Sn2Pb2SeTe3 (Pm)

This crystal was built from Sn2Ge2SeTe3 (Pm; itself made from GeTe by substitution) by replacing Ge by Pb.

How was it computed?
The geometry is from rev-vdW-DF2 (VASP, 500 eV cutoff) under symmetry constraints. Single-point runs followed with the hybrid HSE06@PBE (GPAW) and r2SCAN (VASP).

Computing times, on virtual CPUs of a shared server
Method | k-points | One run
rev-vdW-DF2 (VASP) | 8×8×3 | not given
r2SCAN (VASP) | 8×8×3 | not given
HSE06@PBE (GPAW) | 4×5×2 | 6.5 min on 4 CPUs
One run is the wall time to compute the 8-atom cell from scratch, at fixed geometry with those k-points, plus any analysis of its bands, orbitals and charges, which differs between methods.

A machine-learned potential finds that this structure, once disturbed, distorts and gains at least 31 meV per atom. The HSE06@PBE k-mesh misses a band edge, which was reached by a step of 0.27 eV along the rev-vdW-DF2 bands. Spin-orbit coupling is left out of the properties listed below, though the crystal holds Pb and Te. In rev-vdW-DF2, the conduction edge lies off the points of symmetry and was only roughly located, which at times puts the electron mass 10% or more off. In rev-vdW-DF2, the valence edge lies off the points of symmetry and was only roughly located, which at times puts the hole mass 10% or more off.

What does the calculation predict?
Band gap (eV): rev-vdW-DF2 gives 0.39, HSE06@PBE gives 0.67, r2SCAN gives 0.56
Formation energy (eV/atom): rev-vdW-DF2 gives −0.344
Volume per atom (Å³): rev-vdW-DF2 gives 32.15
Harmonic-mean electron mass (m_e): rev-vdW-DF2 gives 0.188, r2SCAN gives 0.193
Harmonic-mean hole mass (m_e): rev-vdW-DF2 gives 0.21, r2SCAN gives 0.22

In rev-vdW-DF2 the gap is indirect; the conduction edge is mainly Pb p and Sn p.

Where are the atoms?
The crystal is monoclinic (Pm). Its primitive cell in fractional coordinates:
a, b, c = 4.636, 4.504, 12.319 Å; α, β, γ = 90°, 89.64°, 90°
Pb 0.417 0.5 0.6111
Pb 0.0735 0.5 0.1295
Se 0.0215 0.5 0.3638
Sn 0.6379 0 0.3783
Sn 0.8956 0 0.8768
Te 0.4581 0.5 0.8623
Te 0.5406 0 0.1408
Te 0.9559 0 0.6374